Relaxed structures: SnSi5C6

One point defect at a time was put into SnSi5C6: C vacancy (site 2 of 3); C vacancy (site 3 of 3); C-on-Si antisite (site 2 of 2). The perfect cell has 36 atoms. Its lattice was held, and the atoms relaxed.

A neutral C vacancy (site 2 of 3) in SnSi5C6 (P31m), 36-atom cell, relaxed in r2SCAN (VASP):
{"group": "R3", "cell": {"a": 9.461, "c": 15.514}, "sites": [["C", "3a", 0, 0, 0.2106], ["C", "3a", 0, 0, 0.8775], ["C", "9b", 0.0005, 0.3336, 0.2108], ["C", "9b", 0.0011, 0.6673, 0.8607], ["C", "9b", 0.0868, 0.21, 0.3779], ["C", "9b", 0.0869, 0.2101, 0.0447], ["C", "9b", 0.0874, 0.2109, 0.7113], ["Si", "3a", 0, 0, 0.0015], ["Si", "3a", 0, 0, 0.3346], ["Si", "3a", 0, 0, 0.6687], ["Si", "9b", 0.0005, 0.3337, 0.6679], ["Si", "9b", 0.1041, 0.2185, 0.8327], ["Si", "9b", 0.1052, 0.2193, 0.166], ["Si", "9b", 0.1075, 0.223, 0.4994], ["Sn", "9b", 0.0001, 0.667, 0.6664]]}

A neutral C vacancy (site 2 of 3) in SnSi5C6 (P31m), 36-atom cell, relaxed in PBEsol (Quantum ESPRESSO):
{"group": "R3", "cell": {"a": 9.459, "c": 15.517}, "sites": [["C", "3a", 0, 0, 0.2109], ["C", "3a", 0, 0, 0.544], ["C", "9b", 0.0007, 0.3339, 0.5442], ["C", "9b", 0.0008, 0.667, 0.1939], ["C", "9b", 0.0867, 0.2098, 0.7115], ["C", "9b", 0.0869, 0.2101, 0.3781], ["C", "9b", 0.0875, 0.2107, 0.0445], ["Si", "3a", 0, 0, 0.0007], ["Si", "3a", 0, 0, 0.3346], ["Si", "3a", 0, 0, 0.6676], ["Si", "9b", 0.0004, 0.3336, 0.0011], ["Si", "9b", 0.104, 0.2182, 0.1661], ["Si", "9b", 0.1051, 0.2193, 0.4995], ["Si", "9b", 0.1067, 0.2214, 0.8331], ["Sn", "9b", 0.0001, 0.6667, 0.6663]]}

A neutral C vacancy (site 3 of 3) in SnSi5C6 (P31m), 36-atom cell, spin-polarized, relaxed in r2SCAN (VASP):
{"group": "R3m", "cell": {"a": 9.461, "c": 15.514}, "sites": [["C", "3a", 0, 0, 0.5274], ["C", "3a", 0, 0, 0.864], ["C", "9b", 0.0867, 0.5433, 0.7146], ["C", "9b", 0.0879, 0.544, 0.3797], ["C", "9b", 0.092, 0.546, 0.0412], ["C", "18c", 0.006, 0.3341, 0.5449], ["Si", "9b", 0.0885, 0.5442, 0.8367], ["Si", "9b", 0.1067, 0.5533, 0.5007], ["Si", "9b", 0.1087, 0.5544, 0.1629], ["Si", "18c", 0.0003, 0.3326, 0.6691], ["Sn", "3a", 0, 0, 0.0042], ["Sn", "3a", 0, 0, 0.3022], ["Sn", "3a", 0, 0, 0.6665]]}

A neutral C vacancy (site 3 of 3) in SnSi5C6 (P31m), 36-atom cell, spin-polarized, relaxed in PBEsol (Quantum ESPRESSO):
{"group": "R3m", "cell": {"a": 9.459, "c": 15.517}, "sites": [["C", "3a", 0, 0, 0.5275], ["C", "3a", 0, 0, 0.8636], ["C", "9b", 0.087, 0.5435, 0.7146], ["C", "9b", 0.0879, 0.544, 0.3796], ["C", "9b", 0.0922, 0.5461, 0.0414], ["C", "18c", 0.0056, 0.3341, 0.5449], ["Si", "9b", 0.09, 0.545, 0.8367], ["Si", "9b", 0.1065, 0.5532, 0.5006], ["Si", "9b", 0.1086, 0.5543, 0.1631], ["Si", "18c", 0.0003, 0.3329, 0.6689], ["Sn", "3a", 0, 0, 0.0035], ["Sn", "3a", 0, 0, 0.3042], ["Sn", "3a", 0, 0, 0.6664]]}

A neutral C-on-Si antisite (site 2 of 2) in SnSi5C6 (P31m), 36-atom cell, relaxed in r2SCAN (VASP):
{"group": "R3", "cell": {"a": 9.461, "c": 15.514}, "sites": [["C", "3a", 0, 0, 0.2223], ["C", "3a", 0, 0, 0.3362], ["C", "3a", 0, 0, 0.5448], ["C", "3a", 0, 0, 0.8774], ["C", "9b", 0.0002, 0.3329, 0.5431], ["C", "9b", 0.0019, 0.6684, 0.5265], ["C", "9b", 0.0763, 0.1862, 0.373], ["C", "9b", 0.0809, 0.2098, 0.7111], ["C", "9b", 0.0873, 0.2087, 0.0461], ["Si", "3a", 0, 0, 0.0015], ["Si", "3a", 0, 0, 0.668], ["Si", "9b", 0.0078, 0.3378, 0.0005], ["Si", "9b", 0.1029, 0.2148, 0.4976], ["Si", "9b", 0.1041, 0.2189, 0.8325], ["Si", "9b", 0.1054, 0.218, 0.169], ["Sn", "9b", 0.0002, 0.6659, 0.0003]]}

A neutral C-on-Si antisite (site 2 of 2) in SnSi5C6 (P31m), 36-atom cell, relaxed in PBEsol (Quantum ESPRESSO):
{"group": "R3", "cell": {"a": 9.459, "c": 15.517}, "sites": [["C", "3a", 0, 0, 0.2109], ["C", "3a", 0, 0, 0.5573], ["C", "3a", 0, 0, 0.669], ["C", "3a", 0, 0, 0.8781], ["C", "9b", 0.0003, 0.3328, 0.8764], ["C", "9b", 0.0022, 0.6686, 0.8597], ["C", "9b", 0.0757, 0.1845, 0.7058], ["C", "9b", 0.0804, 0.2098, 0.0445], ["C", "9b", 0.0874, 0.2087, 0.3798], ["Si", "3a", 0, 0, 0.0011], ["Si", "3a", 0, 0, 0.3347], ["Si", "9b", 0.0083, 0.3384, 0.3338], ["Si", "9b", 0.1028, 0.2147, 0.8306], ["Si", "9b", 0.104, 0.2188, 0.166], ["Si", "9b", 0.1053, 0.2176, 0.5027], ["Sn", "9b", 0.001, 0.6674, 0.6669]]}
